Relaxed structures: Hf3Zr2Sn

The amount of Pb in Hf3Zr2Sn was varied, by putting it in place of one Sn atom in cells of 48 and 24 atoms. In each cell the atoms and the lattice relaxed.

Pb substituting for Sn in Hf3Zr2Sn (Pmm2), 12.5% Pb, relaxed in PBEsol:
48
Lattice="-6.3691 0.0011 -5.3929 6.3691 0.0011 -5.3929 0 -15.1837 0.003" pbc="T T T"
Hf -0.013 -2.539 -8.954
Hf 0.001 -12.626 -8.94
Hf -0.016 -7.612 -8.911
Zr -1.593 -15.175 -8.173
Zr 1.592 0 -8.183
Sn -1.594 -10.093 -8.103
Sn 1.592 -10.094 -8.103
Sn -1.601 -5.096 -8.111
Pb 1.592 -5.093 -8.108
Hf -4.777 -12.712 -6.27
Hf -1.593 -12.708 -6.268
Hf 1.592 -12.714 -6.268
Hf 4.777 -12.708 -6.268
Hf -4.777 -2.463 -6.269
Hf -1.587 -2.468 -6.275
Hf 4.772 -2.468 -6.275
Hf 1.592 -2.445 -6.259
Hf -4.777 -7.59 -6.213
Hf -1.588 -7.591 -6.22
Hf 1.592 -7.612 -6.206
Hf 4.772 -7.591 -6.22
Zr -3.185 -10.15 -5.459
Zr 0 -10.147 -5.458
Zr 3.185 -10.147 -5.458
Zr -3.177 -5.034 -5.48
Zr -3.18 -15.178 -5.405
Zr -0.004 -15.178 -5.404
Zr 3.189 -15.178 -5.404
Zr -0.013 -5.034 -5.449
Zr 3.197 -5.034 -5.449
Hf 0 -2.554 -3.551
Hf 3.185 -2.554 -3.551
Hf -3.172 -2.54 -3.561
Hf -3.186 -12.628 -3.548
Hf 0.002 -12.625 -3.548
Hf 3.183 -12.625 -3.548
Hf -3.169 -7.613 -3.518
Hf 0.002 -7.595 -3.507
Hf 3.182 -7.595 -3.507
Zr -1.591 -15.176 -2.78
Zr 1.592 0 -2.79
Sn -1.59 -10.094 -2.71
Sn 1.592 -10.089 -2.71
Sn -1.583 -5.097 -2.718
Sn 1.592 -5.094 -2.719
Zr 0.001 -10.151 -0.067
Zr -0.007 -5.035 -0.087
Zr -0.004 -15.18 -0.012

Pb substituting for Sn in Hf3Zr2Sn (Pmm2), 25% Pb, relaxed in PBEsol:
24
Lattice="-3.1841 0.0026 -5.3982 3.1841 0.0026 -5.3982 0 -15.2048 0.0075" pbc="T T T"
Hf 0.001 -12.644 -8.954
Hf -0.009 -2.535 -8.972
Hf -0.014 -7.625 -8.901
Hf -1.592 -12.725 -6.27
Hf 1.592 -12.724 -6.269
Hf -1.592 -2.465 -6.278
Hf 1.592 -2.444 -6.268
Hf -1.592 -7.599 -6.215
Hf 1.592 -7.621 -6.197
Zr 0.001 -10.158 -5.462
Zr 0.001 -5.042 -5.475
Zr -0.002 -15.192 -5.407
Hf -0.001 -12.647 -3.556
Hf 0.009 -2.537 -3.574
Hf 0.014 -7.628 -3.503
Zr -1.592 -15.199 -2.772
Zr 1.592 -15.198 -2.774
Sn -1.592 -10.113 -2.71
Sn 1.592 -10.119 -2.705
Pb -1.592 -5.098 -2.726
Sn 1.592 -5.101 -2.724
Zr -0.001 -10.161 -0.064
Zr -0.001 -5.045 -0.077
Zr 0.002 -15.195 -0.008
